SrCaAgMg (P-1)

This crystal was derived from Sr2AgAl (P21/m) by replacing Al by Mg, then making a 2 + 2 superlattice of Sr and Ca (010) planes (on the ordered crystal's own axes).

How was it computed?
The geometry is from r2SCAN (500 eV cutoff) under symmetry constraints. Values from the hybrid HSE06 and PBEsol follow a separate relaxation.

Computing times, on virtual CPUs of a shared AMD EPYC server
Method | k-points | One run
r2SCAN | 6×4×4 | 2.3 min on 2 CPUs
PBEsol | 6×4×4 | 90 s on 2 CPUs
r2SCAN+D3(BJ) | 6×4×4 | 84 s on 2 CPUs
HSE06 | 6×4×4 | 81 s on 12 CPUs
One run is the wall time to compute the 16-atom cell from scratch, at fixed geometry with those k-points, plus any analysis of its bands, orbitals and charges, which differs between methods.

HSE06 tends to make a metal's bands too wide and its moments too large, so a GGA is often nearer to measurement. The density of states is a broadened average over interpolated bands, and can be 20% or more from the value at the Fermi level itself. The k-mesh alone can make changes of about 3% in the density of states, so its trend here is hardly resolved.

What does the calculation predict?
Property | Method and value
Formation energy (eV/atom) | r2SCAN gives −0.138, HSE06 gives −0.137, PBEsol gives −0.145
Volume per atom (Å³) | r2SCAN gives 32.75, HSE06 gives 33.55, PBEsol gives 31.39
Density of states within 0.4 eV of E_F (states/eV per atom) | r2SCAN gives 0.72, HSE06 gives 0.64, PBEsol gives 0.77

It has no band gap in r2SCAN. It has none in HSE06 either.

What is known of its stability?
At 0 K, the machine-learned potential PET-MAD-S 1.6 finds no imaginary vibration in a supercell of 64 atoms.

Where are the atoms?
The crystal is triclinic, P-1 (No. 2), with a = 6.585 Å, b = 9.025 Å, c = 9.326 Å, α = 89.9°, β = 71.0°, γ = 89.8°. Its sites are Mg 2i (0.138, 0.600, 0.221), 2i (0.152, 0.148, 0.217); Ca 2i (0.247, 0.626, 0.551), 2i (0.686, 0.619, 0.097); Sr 2i (0.225, 0.124, 0.572), 2i (0.709, 0.133, 0.074); Ag 2i (0.367, 0.378, 0.296), 2i (0.332, 0.870, 0.278).